Relaxed structures: LuWO4

Films of LuWO4 with (010) faces were cut to different thicknesses. Each has the bulk's composition, and bare surfaces. Indices refer to the conventional cell of the ordered crystal (P2/c). The in-plane lattice was held at the bulk's, and all atoms relaxed.

LuWO4 (P2/c), relaxed in r2SCAN:
{"group": "P2/c", "cell": {"a": 5.048, "b": 5.503, "c": 5.142, "beta": 97.91}, "sites": [["Lu", "2e", 0, 0.2298, 0.75], ["O", "4g", 0.2373, 0.09, 0.1155], ["O", "4g", 0.2765, 0.4267, 0.5103], ["W", "2f", 0.5, 0.3085, 0.25]]}

LuWO4 (P2/c), relaxed in PBEsol:
{"group": "P2/c", "cell": {"a": 5.027, "b": 5.483, "c": 5.134, "beta": 98.11}, "sites": [["Lu", "2e", 0, 0.2292, 0.75], ["O", "4g", 0.2372, 0.0881, 0.1153], ["O", "4g", 0.2765, 0.4278, 0.5109], ["W", "2f", 0.5, 0.3095, 0.25]]}

The (010) surface of LuWO4 (P2/c), 5.5 Å film, relaxed in r2SCAN:
12
Lattice="5.143 0.0076 0 -0.7022 4.9987 0 0 0 17.5165" pbc="T T F"
O -0.046 1.417 6.51
O 1.915 3.586 6.51
Lu 3.857 0.006 7.5
W 0.935 2.501 7.6
O 2.262 1.291 8.281
O -0.393 3.711 8.281
O 4.833 1.295 9.235
O 2.179 3.715 9.235
W 3.506 2.505 9.916
Lu 1.286 0.002 10.016
O 2.526 1.421 11.006
O 4.486 3.589 11.006

The (010) surface of LuWO4 (P2/c), 5.5 Å film, relaxed in PBEsol:
12
Lattice="5.1341 -0.0002 0 -0.7084 4.9763 0 0 0 17.5165" pbc="T T F"
O -0.017 1.396 6.517
O 1.875 3.58 6.517
Lu 3.851 0 7.5
W 0.929 2.488 7.634
O 2.304 1.305 8.297
O -0.446 3.672 8.297
O 4.871 1.305 9.219
O 2.121 3.671 9.219
W 3.496 2.488 9.883
Lu 1.284 0 10.017
O 2.55 1.396 11
O 4.443 3.58 11

The (010) surface of LuWO4 (P2/c), 11.0 Å film, relaxed in r2SCAN:
24
Lattice="5.143 0.0076 0 -0.7022 4.9987 0 0 0 22.9991" pbc="T T F"
O 0.09 1.348 6.479
O 1.779 3.654 6.479
Lu 3.857 0.006 7.491
W 0.935 2.501 7.587
O 2.37 1.394 8.228
O -0.501 3.608 8.228
O -0.173 1.314 9.118
O 2.043 3.688 9.118
W 3.506 2.505 9.783
Lu 1.286 0.002 10.275
O 3.005 1.183 10.991
O 4.008 3.827 10.991
O 0.433 1.179 12.008
O 1.436 3.823 12.008
Lu 3.857 0.006 12.724
W 0.935 2.501 13.216
O 2.398 1.318 13.881
O 4.614 3.692 13.881
O 4.941 1.398 14.771
O 2.071 3.612 14.771
W 3.506 2.505 15.412
Lu 1.286 0.002 15.508
O 2.662 1.352 16.52
O 4.351 3.658 16.52

The (010) surface of LuWO4 (P2/c), 11.0 Å film, relaxed in PBEsol:
24
Lattice="5.1341 -0.0002 0 -0.7084 4.9763 0 0 0 22.9991" pbc="T T F"
O 0.078 1.333 6.501
O 1.781 3.643 6.501
Lu 3.851 0 7.505
W 0.929 2.488 7.616
O 2.38 1.385 8.256
O 4.613 3.591 8.256
O -0.154 1.328 9.142
O 2.013 3.649 9.142
W 3.496 2.488 9.775
Lu 1.284 0 10.281
O 2.992 1.177 10.992
O 4.001 3.799 10.992
O 0.425 1.177 12.007
O 1.434 3.799 12.007
Lu 3.851 0 12.718
W 0.929 2.488 13.224
O 2.413 1.328 13.857
O 4.58 3.648 13.857
O -0.187 1.385 14.743
O 2.046 3.591 14.743
W 3.496 2.488 15.383
Lu 1.284 0 15.494
O 2.645 1.333 16.498
O 4.348 3.643 16.498

The (010) surface of LuWO4 (P2/c), 16.4 Å film, relaxed in r2SCAN:
36
Lattice="5.143 0.0076 0 -0.7022 4.9987 0 0 0 28.4817" pbc="T T F"
O 0.091 1.348 6.465
O 1.778 3.654 6.465
Lu 3.857 0.006 7.48
W 0.935 2.501 7.575
O 2.366 1.389 8.217
O -0.497 3.613 8.217
O -0.174 1.318 9.102
O 2.044 3.685 9.102
W 3.506 2.505 9.773
Lu 1.286 0.002 10.256
O 3.003 1.182 10.973
O 4.009 3.828 10.973
O 0.431 1.187 11.982
O 1.438 3.815 11.982
Lu 3.857 0.006 12.739
W 0.935 2.501 13.193
O 2.444 1.391 13.828
O 4.569 3.619 13.828
O -0.128 1.387 14.654
O 1.997 3.615 14.654
W 3.506 2.505 15.289
Lu 1.286 0.002 15.743
O 3.002 1.191 16.5
O 4.01 3.819 16.5
O 0.431 1.178 17.509
O 1.438 3.824 17.509
Lu 3.857 0.006 18.226
W 0.935 2.501 18.709
O 2.397 1.321 19.38
O 4.615 3.689 19.38
O 4.938 1.393 20.265
O 2.075 3.617 20.265
W 3.506 2.505 20.907
Lu 1.286 0.002 21.002
O 2.662 1.352 22.016
O 4.35 3.658 22.016

The (010) surface of LuWO4 (P2/c), 16.4 Å film, relaxed in PBEsol:
36
Lattice="5.1341 -0.0002 0 -0.7084 4.9763 0 0 0 28.4817" pbc="T T F"
O 0.081 1.332 6.496
O 1.778 3.645 6.496
Lu 3.851 0 7.503
W 0.929 2.488 7.611
O 2.375 1.379 8.253
O 4.618 3.597 8.253
O -0.159 1.33 9.133
O 2.018 3.646 9.133
W 3.496 2.488 9.774
Lu 1.284 0 10.273
O 2.989 1.181 10.988
O 4.004 3.795 10.988
O 0.428 1.175 11.981
O 1.43 3.801 11.981
Lu 3.851 0 12.741
W 0.929 2.488 13.203
O 2.441 1.382 13.835
O 4.551 3.594 13.835
O -0.126 1.382 14.647
O 1.984 3.594 14.647
W 3.496 2.488 15.279
Lu 1.284 0 15.741
O 2.995 1.175 16.501
O 3.997 3.801 16.501
O 0.422 1.181 17.494
O 1.437 3.795 17.494
Lu 3.851 0 18.208
W 0.929 2.488 18.708
O 2.408 1.33 19.349
O 4.585 3.646 19.349
O -0.192 1.38 20.229
O 2.051 3.597 20.229
W 3.496 2.488 20.871
Lu 1.284 0 20.979
O 2.648 1.331 21.985
O 4.345 3.645 21.985
